Pr2Cr2Co15 (C2/m)

The starting structure is Materials Project mp-1219992.

VASP relaxed the atoms and the lattice in PBE, with PBE PAW potentials (Cr_pv, Co, Pr_3), a 520 eV cutoff, Gaussian smearing of 0.1 eV and 4×4×4 k-points along the computed cell's own vectors. The spins are collinear and spin–orbit coupling is left out, so no moment has an orbital part. An atom's moment is the part within a sphere round it, so the atoms' moments needn't add up to the cell's. In a test, such moments on V to Ni lay typically 0.2 to 0.4 μB from measured ordered moments.

Computing times, on virtual CPUs of a shared Intel Xeon server
Method | k-points | Work | Runs | Total CPU time
PBE (VASP) | 4×4×4 | 1 cell of 19 atoms, relaxed | 3 | 2 h
A total includes any relaxation, mostly from another method's geometry, and further runs for band edges, spin states, other properties or references, whose cells and meshes can differ.

The 4f electrons of Pr are frozen in the core, as in Pr³⁺, so no computed moment includes theirs. By Hund's rules the free ion has 3.2 μB, from spin and orbit together, and a crystal's field can lower that. The PBE formation energy is against the pure elements, each relaxed by the same method, and has no fitted corrections. In a test on known compounds, such values lay typically 0.05 eV per atom from measured enthalpies, and over 0.18 in one case of ten.

The crystal is monoclinic, C2/m (No. 12), with a = 9.424 Å, b = 8.440 Å, c = 6.299 Å, β = 99.2°. These and the sites are of the conventional cell, and the computed one has 19 atoms.

Element | Site | Position | Spin moment in PBE, without the 4f electrons of Pr (μB)
Cr | 4e | 1/4, 1/4, 0 | −1.05
Co | 4g | 0, 0.2854, 0 | 1.12
Co | 8j | 0.1412, 0.1418, 0.2822 | 1.33
Co | 4i | 0.3425, 0, 0.1390 | 1.10
Co | 8j | 0.0999, 0.2415, 0.6584 | 1.25
Co | 4i | 0.0963, 0, 0.9021 | 1.44
Co | 2c | 0, 0, 1/2 | 1.52
Pr | 4i | 0.3481, 0, 0.6475 | −0.16

Property | Method and value
Net spin moment of the 19-atom cell, without the 4f electrons of Pr | PBE gives 16.13 μB
Formation energy | PBE gives 0.022 eV/atom
Volume | PBE gives 13.02 Å³ per atom

In PBE the state given has antiparallel spins that don't cancel, and no gap or one of under 0.1 eV. Its spins started with sizes of 3 μB on Cr and 2.5 μB on Co. The crystal was relaxed from a start with parallel spins. No other order was tried, so the true one is left open. The relaxation kept the symmetry of the atoms and their starting spins. Any distortions of under 0.02 Å were then averaged out.

As the formation energy is positive, the crystal is unstable against its elements in this method.